Relaxed structures: TaTiNb5Pd

In TaTiNb5Pd, every Nb atom was replaced by V or Mo. Each began in the structure of TaTiNb5Pd, and the atoms and the lattice relaxed within its symmetry.

TaTiV5Pd (Immm), relaxed in PBEsol (Quantum ESPRESSO):
{"group": "Immm", "cell": {"a": 6.055, "b": 6.084, "c": 6.097}, "sites": [["Pd", "2d", 0, 0.5, 0], ["Ta", "2c", 0, 0, 0.5], ["Ti", "2b", 0, 0.5, 0.5], ["V", "2a", 0, 0, 0], ["V", "8k", 0.25, 0.25, 0.25]]}

TaTiMo5Pd (Immm), relaxed in PBEsol (Quantum ESPRESSO):
{"group": "Immm", "cell": {"a": 6.25, "b": 6.269, "c": 6.299}, "sites": [["Mo", "2a", 0, 0, 0], ["Mo", "8k", 0.25, 0.25, 0.25], ["Pd", "2b", 0, 0.5, 0.5], ["Ta", "2c", 0, 0, 0.5], ["Ti", "2d", 0, 0.5, 0]]}

TaTiMo5Pd (Immm), held on the lattice of TaTiNb5Pd, relaxed in r2SCAN (VASP):
{"group": "Immm", "cell": {"a": 6.479, "b": 6.512, "c": 6.575}, "sites": [["Mo", "2a", 0, 0, 0], ["Mo", "8k", 0.25, 0.25, 0.25], ["Pd", "2b", 0, 0.5, 0.5], ["Ta", "2c", 0, 0, 0.5], ["Ti", "2d", 0, 0.5, 0]]}

TaTiMo5Pd (Immm), held on the lattice of TaTiNb5Pd, relaxed in PBEsol (Quantum ESPRESSO):
{"group": "Immm", "cell": {"a": 6.428, "b": 6.453, "c": 6.501}, "sites": [["Mo", "2a", 0, 0, 0], ["Mo", "8k", 0.25, 0.25, 0.25], ["Pd", "2b", 0, 0.5, 0.5], ["Ta", "2c", 0, 0, 0.5], ["Ti", "2d", 0, 0.5, 0]]}
